Crystal record: Ca4TeSIBr (P2/m)

Ca4TeSIBr was built from Ba4TeSI2 (P2/m) by replacing Ba by Ca, then replacing 50% of the I by Br in an ordered pattern.

Method
The geometry is from r2SCAN (500 eV cutoff) under symmetry constraints. Values from the hybrid HSE06, PBEsol and r2SCAN+D3(BJ)-ATM+SOC follow a separate relaxation.

Computing times, on virtual CPUs of a shared AMD EPYC server
Method | k-points | One run
r2SCAN | 5×8×5 | 97 s on 1 CPU
PBEsol | 5×8×5 | 58 s on 1 CPU
r2SCAN+D3(BJ)-ATM+SOC | 5×8×5 | 2.1 min on 2 CPUs
HSE06 | 4×7×4 | 59 s on 4 CPUs
One run is the wall time to compute the 8-atom cell from scratch, at fixed geometry with those k-points, plus any analysis of its bands, orbitals and charges, which differs between methods.

The formation energy's elemental references include the Br2 molecule, the I2 molecule and the S8 molecule. HSE06 tends to make a metal's bands too wide and its moments too large, so a GGA is often nearer to measurement. The density of states is a broadened average over interpolated bands, and can be 20% or more from the value at the Fermi level itself.

Structure
The crystal is monoclinic (P2/m). Its primitive cell in fractional coordinates:
a, b, c = 7.525, 4.296, 7.604 Å; α, β, γ = 90°, 109.17°, 90°
S 0.5 0.5 0
Te 0 0 0
Br 0 0.5 0.5
I 0.5 0 0.5
Ca 0.2842 0 0.7933
Ca 0.7158 0 0.2067
Ca 0.2646 0.5 0.2167
Ca 0.7354 0.5 0.7833

Properties
Property | r2SCAN | HSE06 | PBEsol | r2SCAN+D3(BJ)-ATM+SOC
Formation energy (eV/atom) | −1.759 | −1.599 | −1.611 | −1.820
Volume per atom (Å³) | 29.03 | 29.22 | 27.81 | 28.42
Bulk modulus (GPa) | n/a | 29 | 35 | n/a
Density of states within 0.4 eV of E_F (states/eV per atom) | 0.46 | 0.43 | 0.48 | 0.45
Shear modulus (GPa) | n/a | 18 | 20 | n/a
Debye temperature from elasticity (K) | n/a | 234 | 246 | n/a

It has no band gap in r2SCAN, and the states at the Fermi level are mainly Ca d. It has none in HSE06 either.

Stability
At 0 K, r2SCAN finds no imaginary vibration at the zone centre. Its r2SCAN energy of mixing from Ca4TeSI2 and Ca4TeSBr2 in the P2/m structure is +19 meV/atom.